Relaxed structures: Mg5ZnO6

Shear strain was applied to Mg5ZnO6 between [001] and [010]. The strain is the decrease of the right angle between them, in hundredths of a radian. Indices refer to the conventional cell of the ordered crystal (C2/m). On the cubic axes of the simpler crystal in which Mg and Zn aren't told apart, [001] is of the type <110> and [010] is of the type <110>. Only the atoms relaxed in the strained cells.

Mg5ZnO6 (C2/m), +1.5% shear strain between [001] and [010], relaxed in PBEsol (Quantum ESPRESSO):
{"group": "P-1", "cell": {"a": 2.989, "b": 5.97, "c": 6.669, "alpha": 102.72, "beta": 102.75, "gamma": 90.86}, "sites": [["Mg", "1e", 0.5, 0.5, 0], ["Mg", "2i", 0.1657, 0.8334, 0.3312], ["Mg", "2i", 0.1665, 0.3329, 0.3332], ["O", "2i", 0.0025, 0.7449, 0.9997], ["O", "2i", 0.3317, 0.9157, 0.6634], ["O", "2i", 0.3336, 0.4168, 0.6671], ["Zn", "1d", 0.5, 0, 0]]}

Mg5ZnO6 (C2/m), +3% shear strain between [001] and [010], relaxed in PBEsol (Quantum ESPRESSO):
{"group": "P-1", "cell": {"a": 2.989, "b": 5.97, "c": 6.664, "alpha": 102.53, "beta": 102.57, "gamma": 91.72}, "sites": [["Mg", "1e", 0.5, 0.5, 0], ["Mg", "2i", 0.1659, 0.8333, 0.3312], ["Mg", "2i", 0.1663, 0.3329, 0.3332], ["O", "2i", 0.005, 0.7448, 0.9997], ["O", "2i", 0.3317, 0.9157, 0.6633], ["O", "2i", 0.3336, 0.4168, 0.6671], ["Zn", "1d", 0.5, 0, 0]]}

Mg5ZnO6 (C2/m), +4.5% shear strain between [001] and [010], relaxed in PBEsol (Quantum ESPRESSO):
{"group": "P-1", "cell": {"a": 2.99, "b": 5.971, "c": 6.659, "alpha": 102.35, "beta": 102.38, "gamma": 92.58}, "sites": [["Mg", "1e", 0.5, 0.5, 0], ["Mg", "2i", 0.166, 0.8333, 0.3312], ["Mg", "2i", 0.1662, 0.3329, 0.3333], ["O", "2i", 0.0076, 0.7446, 0.9997], ["O", "2i", 0.3316, 0.9157, 0.6632], ["O", "2i", 0.3336, 0.4168, 0.6672], ["Zn", "1d", 0.5, 0, 0]]}
